Relaxed structures: InAlN2

One point defect at a time was put into InAlN2: N vacancy (site 1 of 2); In-on-Al antisite; Al-on-In antisite. The perfect cell has 32 atoms. Its lattice was held, and the atoms relaxed.

A neutral N vacancy (site 1 of 2) in InAlN2 (Pmc21), 32-atom cell, relaxed in PBE (VASP):
31
Lattice="0 5.8161 5.4239 0 -5.8161 5.4239 6.6435 0 5.4239" pbc="T T T"
Al 1.661 0.987 2.948
N 1.661 -0.776 3.512
In 0.192 -3.987 5.445
Al 1.661 -0.932 5.422
Al 4.998 -0.923 5.401
In 3.386 1.892 5.468
N 3.334 -1.793 5.9
N 0.017 4.048 5.938
N 1.661 0.797 6.199
N 5.078 0.791 6.227
In 3.342 -1.877 8.085
Al 1.661 0.944 8.1
Al 4.991 0.936 8.128
In 6.637 -1.888 8.154
In 3.328 3.928 8.154
N 3.323 1.795 8.617
N 3.324 -3.998 8.656
N 6.641 1.818 8.656
N 1.661 -0.786 8.898
N 4.978 -0.771 8.937
N 4.987 5.045 8.937
Al 1.661 -1.099 10.728
Al 4.968 -0.923 10.825
In 3.13 1.83 10.869
In 6.579 1.892 10.892
N 6.631 -1.793 11.324
N 3.305 -1.768 11.362
N 4.887 0.791 11.651
In 6.623 -1.877 13.509
Al 4.974 0.936 13.552
N 6.642 1.795 14.041

A neutral In-on-Al antisite in InAlN2 (Pmc21), 32-atom cell, relaxed in PBE (VASP):
32
Lattice="0 5.8161 5.4239 0 -5.8161 5.4239 6.6435 0 5.4239" pbc="T T T"
In 1.661 0.954 2.722
N 1.661 -0.989 3.586
Al 4.985 -0.927 5.42
Al 1.661 -0.979 5.453
In 3.343 1.895 5.475
N 0.006 4.028 5.933
N 3.343 -1.81 5.951
N 1.661 0.764 6.206
N 5.003 0.773 6.245
In 3.36 -1.852 8.135
In 6.619 -1.917 8.123
Al 1.661 0.915 8.112
Al 4.952 0.936 8.13
In 3.346 3.899 8.123
N 0.018 1.78 8.605
N 3.304 1.78 8.605
N 3.506 -3.906 8.732
N 6.459 1.91 8.732
N 1.661 -0.808 8.903
N 5.009 -0.759 8.957
N 4.956 5.057 8.957
In 6.612 -3.912 10.791
Al 1.661 -0.948 10.792
Al 4.98 -0.927 10.844
In 3.353 1.904 10.791
In 6.622 1.895 10.899
N 3.315 -1.789 11.357
N 6.622 -1.81 11.374
N 1.661 0.803 11.448
N 4.962 0.773 11.669
In 6.606 -1.852 13.559
Al 5.013 0.936 13.554

A neutral Al-on-In antisite in InAlN2 (Pmc21), 32-atom cell, relaxed in PBE (VASP):
32
Lattice="0 5.8161 5.4239 0 -5.8161 5.4239 6.6435 0 5.4239" pbc="T T T"
Al 1.633 0.949 2.66
In 0 -1.929 2.769
N 0 1.805 3.235
N 1.659 -0.761 3.501
Al 0 -3.942 5.422
Al 1.654 -0.96 5.403
Al 5.022 -0.896 5.417
In 0 1.891 5.419
In 3.326 1.888 5.427
N 0 -1.995 5.85
N 3.347 -1.773 5.925
N 0 4.01 5.978
N 1.511 -4.917 6.144
N 5.132 0.9 6.144
N 1.647 0.759 6.259
In 0 -1.912 8.078
In 3.32 -1.882 8.134
Al 5.011 0.949 8.083
In 3.323 3.934 8.134
Al 1.645 0.928 8.174
N 3.31 -4.022 8.627
N 3.333 1.794 8.627
N 1.642 -0.803 8.937
N 4.985 -0.761 8.925
N 0 1.784 8.861
N 5.002 5.013 8.937
Al 4.989 -0.96 10.827
Al 1.622 -0.896 10.841
In 3.317 1.888 10.85
N 3.296 -1.773 11.349
N 4.997 0.759 11.682
Al 4.999 0.928 13.598
